Computed properties of LaB12Sn (P4/mmm)

This crystal was built from BaB12Si (P4/mmm; itself made from BaB6 by substitution) by replacing Ba by La, then replacing Si by Sn.

How was it computed?
The geometry is from PBEsol (VASP, 520 eV cutoff) under symmetry constraints. Values from the machine-learned potential MACE-MPA-0 follow a separate relaxation.

Computing times, on virtual CPUs of a shared server
Method | k-points | One run
PBEsol (VASP) | 7×7×4 | 2.9 min on 1 CPU
MACE-MPA-0 | n/a | under 1 s on 1 CPU
One run is the wall time to compute the 14-atom cell from scratch, at fixed geometry with those k-points, plus any analysis of its bands, orbitals and charges, which differs between methods.

The density of states is a broadened average over interpolated bands, and can be 20% or more from the value at the Fermi level itself.

Where are the atoms?
The crystal is tetragonal (P4/mmm). Its primitive cell in POSCAR format:
LaB12Sn
1.0
4.1511 0 0
0 4.1511 0
0 0 8.3211
B Sn La
12 1 1
Direct
0.5 0.5 0.101
0.5 0.7994 0.2515
0.5 0.2006 0.2515
0.2006 0.5 0.2515
0.7994 0.5 0.2515
0.5 0.5 0.4004
0.5 0.5 0.5996
0.5 0.7994 0.7485
0.5 0.2006 0.7485
0.2006 0.5 0.7485
0.7994 0.5 0.7485
0.5 0.5 0.899
0 0 0
0 0 0.5

What does the calculation predict?
Property | PBEsol | MACE-MPA-0
Formation energy (eV/atom) | −0.173 | −0.219
Volume per atom (Å³) | 10.24 | 10.40
Bulk modulus (GPa) | n/a | 182
Density of states within 0.4 eV of E_F (states/eV per atom) | 0.10 | n/a

It has no band gap in PBEsol, and the states at the Fermi level are mainly B p and La d.

What is known of its stability?
At 0 K, MACE-MPA-0 finds it unstable, with imaginary vibration in a supercell of 56 atoms (down to 35i cm⁻¹).